Crystal record: Tl4Al4P4Sb3As (P3m1)

This crystal was derived from InAlPAs (P3m1; itself made from InP by substitution) by replacing In by Tl, then replacing 75% of the As by Sb in an ordered pattern.

VASP relaxed the cell in r2SCAN, with PBE PAW potentials (Al, P, As, Sb, Tl_d), a 450 eV cutoff, Gaussian smearing of 0.1 eV. A copy was also relaxed with PBEsol (VASP) and the machine-learned potential PET-MAD-S 1.6.

Computing times, on virtual CPUs of a shared server
Method | k-points | One run
r2SCAN (VASP) | 5×5×5 | not given
r2SCAN (GPAW) | 5×5×5 | 25 min on 8 CPUs
PBEsol (VASP) | 5×5×5 | not given
PET-MAD-S 1.6 | n/a | under 1 s on 1 CPU
One run is the wall time to compute the 16-atom cell from scratch, at fixed geometry with those k-points, plus any analysis of its bands, orbitals and charges, which differs between methods.

A machine-learned potential finds that this structure, once disturbed, distorts and gains at least 139 meV per atom. The density of states is a broadened average over interpolated bands, and can be 20% or more from the value at the Fermi level itself. The formation energy's elemental references include orthorhombic P.

Formation energy (eV/atom): r2SCAN gives −0.076, PBEsol gives 0.024, PET-MAD-S 1.6 gives −0.092
Volume per atom (Å³): r2SCAN gives 27.18, PBEsol gives 26.85, PET-MAD-S 1.6 gives 27.32
Density of states within 0.4 eV of E_F (states/eV per atom): r2SCAN gives 0.13, PBEsol gives 0.20

It has no band gap in r2SCAN.

At 0 K, PET-MAD-S 1.6 finds a vibration that is very soft or unstable.

data_Tl4Al4P4Sb3As
_symmetry_space_group_name_H-M 'P3m1'
_symmetry_Int_Tables_number 156
_cell_length_a 8.409
_cell_length_b 8.409
_cell_length_c 7.102
_cell_angle_alpha 90
_cell_angle_beta 90
_cell_angle_gamma 120
loop_
_atom_site_label
_atom_site_fract_x
_atom_site_fract_y
_atom_site_fract_z
Al1 0.0001 0.5 0.9753
Al2 0 0 0.9995
P1 0.1648 0.3295 0.894
P2 0.6667 0.3333 0.8921
Sb1 0.0023 0.5011 0.3489
As1 0 0 0.3503
Tl1 0.1601 0.3201 0.5253
Tl2 0.6667 0.3333 0.5275